Relaxed structures: B2NP

In B2NP, one N atom in 8 (site 1 of 3) was replaced by O or Si. All runs used one cell of 32 atoms, in which the atoms and the lattice relaxed.

O substituting for N (site 1 of 3) in B2NP (Cm), 1 in 8, relaxed in PBE (VASP):
32
Lattice="2.9033 5.0286 0 -2.9223 5.0396 -0.0455 2.9877 -1.7249 9.8087" pbc="T T T"
B 0.054 5.134 0.096
B 1.387 7.444 0.096
B 2.95 5.002 0.156
B -1.202 7.399 0.533
P 0.088 3.301 0.623
N 1.483 5.848 0.623
N -1.343 5.804 0.719
N 0.109 8.318 0.719
B 1.502 5.838 2.238
B -1.402 5.676 2.372
B 0.19 8.434 2.372
B -0.139 3.433 2.489
P 0.036 1.663 3.046
N -1.419 4.172 3.039
P 1.481 4.166 3.046
P 0.06 6.67 3.041
B -1.335 4.123 4.805
B 2.949 1.65 5.004
B 0.011 1.816 4.971
B 1.336 4.111 4.971
N -0.012 4.975 5.438
N 1.492 7.58 5.438
N 1.448 2.516 5.508
P 2.917 5.021 5.491
B 0.04 5.075 7.042
B 1.432 7.485 7.042
B 1.477 2.5 7.12
B 2.695 5.149 7.333
O 1.321 5.942 7.428
P 0.034 3.333 7.904
P 1.411 0.828 7.95
P 2.892 3.393 7.95

Si substituting for N (site 1 of 3) in B2NP (Cm), 1 in 8, relaxed in PBE (VASP):
32
Lattice="2.9123 5.0443 0 -3.1755 5.1962 0.0232 3.0492 -1.7605 9.7029" pbc="T T T"
B -0.096 5.256 0.13
B 1.225 7.543 0.13
B -2.764 4.959 0.166
B -1.565 7.629 0.281
P -0.06 3.397 0.712
N 1.054 6.117 0.657
N -1.662 5.891 0.775
N -0.108 8.582 0.775
B 1.302 5.974 2.189
B -1.681 5.835 2.409
B -0.069 8.627 2.409
B -0.291 3.531 2.541
P -0.091 1.714 3.013
P 1.382 4.266 3.013
N -1.634 4.306 3.074
P -0.169 6.823 3.075
B -1.6 4.287 4.707
B 0.187 6.618 4.92
B -0.103 1.904 4.96
B 1.212 4.181 4.96
P 2.89 5.057 5.421
N -0.146 5.156 5.442
N 1.287 7.637 5.442
N 1.081 2.739 5.497
B 1.348 2.585 7.012
B -0.213 5.157 7.051
B 1.253 7.694 7.051
B 2.912 5.045 7.234
P 1.482 0.857 7.847
P 2.912 3.333 7.847
P -0.106 3.424 7.931
Si 1.384 5.927 7.977
